Crystal record: Zn4Ge4Te3Se (P3m1)

This crystal was built from HgGeTe (P3m1) by replacing Hg by Zn, then replacing 25% of the Te by Se in an ordered pattern.

PBEsol: plane-wave DFT (our DFT code), gave the structure
HSE06: hybrid DFT (VASP), at the PBEsol geometry
MACE-MPA-0: machine-learned potential, relaxed for itself

Computing times, on virtual CPUs of a shared AMD EPYC server
Method | k-points | One run
PBEsol (our DFT code) | 6×4×4 | 44 s on 1 CPU
r2SCAN (GPAW) | 6×4×4 | not given
HSE06 (VASP) | 6×4×4 | not given
MACE-MPA-0 | n/a | under 1 s on 1 CPU
One run is the wall time to compute the 12-atom cell from scratch, at fixed geometry with those k-points, plus any analysis of its bands, orbitals and charges, which differs between methods. HSE06 (VASP) takes its exact exchange from every second k-point along each axis.

A machine-learned potential finds that this structure, once disturbed, distorts and gains at least 63 meV per atom. HSE06 tends to make a metal's bands too wide and its moments too large, so a GGA is often nearer to measurement. The density of states is a broadened average over interpolated bands, and can be 20% or more from the value at the Fermi level itself.

data_Zn4Ge4Te3Se
_symmetry_space_group_name_H-M 'P3m1'
_symmetry_Int_Tables_number 156
_cell_length_a 7.8
_cell_length_b 7.8
_cell_length_c 4.83
_cell_angle_alpha 90
_cell_angle_beta 90
_cell_angle_gamma 120
loop_
_atom_site_label
_atom_site_fract_x
_atom_site_fract_y
_atom_site_fract_z
Ge1 0.322 0.161 0.2794
Ge2 0.3333 0.6667 0.2647
Se1 0 0 0.6392
Te1 0.0018 0.5009 0.6444
Zn1 0.1588 0.3175 0.9697
Zn2 0.6667 0.3333 0.0006

Property | PBEsol | HSE06 | MACE-MPA-0
Formation energy (eV/atom) | 0.031 | n/a | 0.018
Volume per atom (Å³) | 21.21 | n/a | 23.05
Bulk modulus (GPa) | n/a | n/a | 35
Density of states within 0.4 eV of E_F (states/eV per atom) | 0.37 | 0.30 | n/a

It has no band gap in PBEsol. It has none in HSE06 either. The hybrid HSE06 in our DFT code has no result, as its relaxation didn't settle in 14 steps. The hybrid HSE12s+SOC in our DFT code has no result, as its relaxation didn't settle in 14 steps.

At 0 K, PBEsol finds it unstable, with imaginary vibration at the zone centre (down to 39i cm⁻¹). In PBEsol it is unstable against its elements.